Relaxed structures: Ni6TlAlN2

One point defect at a time was put into Ni6TlAlN2: Al vacancy; Ni vacancy (14-fold site); B interstitial. The perfect cell has 40 atoms. Its lattice was held, and the atoms relaxed.

A neutral Al vacancy in Ni6TlAlN2 (P4/mmm), 40-atom cell, relaxed in PBEsol:
{"group": "I4/mmm", "cell": {"a": 7.565, "c": 15.213}, "sites": [["Al", "2b", 0, 0, 0.5], ["Al", "4c", 0, 0.5, 0], ["N", "16m", 0.2474, 0.2474, 0.1229], ["Ni", "8f", 0.25, 0.25, 0.25], ["Ni", "8h", 0.2436, 0.2436, 0.5], ["Ni", "16n", 0, 0.2465, 0.3835], ["Ni", "16n", 0, 0.2626, 0.1178], ["Tl", "4d", 0, 0.5, 0.25], ["Tl", "4e", 0, 0, 0.246]]}

A neutral Ni vacancy (14-fold site) in Ni6TlAlN2 (P4/mmm), 40-atom cell, relaxed in PBEsol:
{"group": "I4/mmm", "cell": {"a": 7.565, "c": 15.213}, "sites": [["Al", "8h", 0.2477, 0.2477, 0.5], ["N", "4e", 0, 0, 0.1244], ["N", "4e", 0, 0, 0.377], ["N", "8g", 0, 0.5, 0.1245], ["Ni", "2a", 0, 0, 0], ["Ni", "4c", 0, 0.5, 0], ["Ni", "4d", 0, 0.5, 0.25], ["Ni", "4e", 0, 0, 0.2515], ["Ni", "16n", 0, 0.246, 0.3885], ["Ni", "16n", 0, 0.2506, 0.1139], ["Tl", "8f", 0.25, 0.25, 0.25]]}

A neutral B interstitial in Ni6TlAlN2 (P4/mmm), 40-atom cell, relaxed in PBEsol:
41
Lattice="0 7.5646 0 -7.5646 0 0 3.7823 3.7823 7.6066" pbc="T T T"
Al -7.451 3.73 0.031
Al -7.517 7.517 0.006
Al -3.73 7.451 0.031
Ni -1.716 1.716 0.055
Ni -5.751 1.832 0.063
Al -3.853 3.853 0.061
Ni -1.832 5.751 0.063
Ni -3.762 1.879 1.611
Ni -1.879 3.762 1.611
Ni 0.036 1.925 1.745
Ni -1.925 7.529 1.745
Ni -5.641 3.763 1.778
Ni -3.763 5.641 1.778
Ni 0.019 5.629 1.794
N -5.659 5.659 1.764
Ni -5.629 7.546 1.794
N -5.638 1.872 1.924
N -1.888 1.888 1.903
N -1.872 5.638 1.924
Ni -5.629 5.629 3.578
Tl -0.118 7.683 3.643
Ni -1.946 1.946 3.776
Ni 1.888 1.927 3.803
Tl -3.791 3.791 3.84
Ni -1.927 5.677 3.803
Tl 0.021 3.836 3.859
Tl -3.836 7.543 3.859
N 1.071 6.493 5.06
B 1.96 5.604 5.678
N -1.782 5.673 5.702
N 1.891 9.347 5.702
N -1.881 9.446 5.665
Ni -1.832 3.769 5.822
Ni -1.914 7.555 5.824
Ni -3.769 9.397 5.822
Ni 0.01 9.479 5.824
Ni 1.998 3.654 5.926
Ni -3.654 5.567 5.926
Ni -0.042 5.63 6.341
Ni 1.935 7.607 6.341
Ni -1.866 9.431 7.545
